Crystal record: Rb2PbSnGeSe4 (Cm)

This crystal was modelled from Rb2BaSn2Se4 (C2/m) by replacing Ba by Pb, then replacing 50% of the Sn by Ge in an ordered pattern.

How was it computed?
We optimised the atoms and lattice with plane-wave HSE06 in VASP, keeping the symmetry. For comparison we relaxed it with r2SCAN (VASP) and the machine-learned potential PET-OMat-S.

Computing times, on virtual CPUs of a shared AMD EPYC server
Method | k-points | One run
HSE06 (VASP) | 4×2×4 | 18 min on 16 CPUs
r2SCAN (VASP) | 7×4×7 | 4.7 min on 8 CPUs
mBJ (VASP) | 7×4×7 | 6.3 min on 4 CPUs
rMS-RPBEl (VASP) | 7×4×7 | 7.1 min on 4 CPUs
PBE0-1/3 (VASP) | 4×2×4 | 11 min on 16 CPUs
PET-OMat-S | n/a | under 1 s on 1 CPU
One run is the wall time to compute the 9-atom cell from scratch, at fixed geometry with those k-points, plus any analysis of its bands, orbitals and charges, which differs between methods. Semilocal runs correct the energies, forces and stresses of HSE06 (VASP) for a coarse k-mesh, and a single run's time leaves them out.

Spin-orbit coupling is left out of the properties listed below, though the crystal holds Pb. The HSE06 k-mesh is coarse, which can put its gap about 0.05 eV off.

Where are the atoms?
data_Rb2PbSnGeSe4
_symmetry_space_group_name_H-M 'Cm'
_symmetry_Int_Tables_number 8
_cell_length_a 17.715
_cell_length_b 4.132
_cell_length_c 8.822
_cell_angle_alpha 90
_cell_angle_beta 117.69
_cell_angle_gamma 90
loop_
_atom_site_label
_atom_site_fract_x
_atom_site_fract_y
_atom_site_fract_z
Se1 0.809 0 0.7532
Se2 0.1905 0 0.2354
Se3 0.5529 0 0.8044
Se4 0.4555 0 0.2097
Rb1 0.88 0 0.4549
Rb2 0.1181 0 0.5343
Ge1 0.6951 0 0.0533
Sn1 0.2983 0 0.9549
Pb1 0.0006 0 0.9998

What does the calculation predict?
Method | Band gap (eV) | Formation energy (eV/atom) | Volume per atom (Å³) | Bulk modulus (GPa)
HSE06 | 1.30 | −0.735 | 31.77 | n/a
r2SCAN | 1.08 | −0.802 | 31.42 | n/a
PET-OMat-S | n/a | −0.697 | 32.76 | 19

In HSE06 the gap is indirect. PBE0-1/3 typically makes a semiconductor's gap 1.1 eV too wide. The hybrid PBE0-1/3 in the program VASP disagrees on the band gap, giving 2.34 eV.

What is known of its stability?
At 0 K, PET-OMat-S finds no imaginary vibration in a supercell of 72 atoms. Its HSE06 energy of mixing from Rb2PbSn2Se4 and Rb2PbGe2Se4 in the C2/m structure is −3 meV/atom.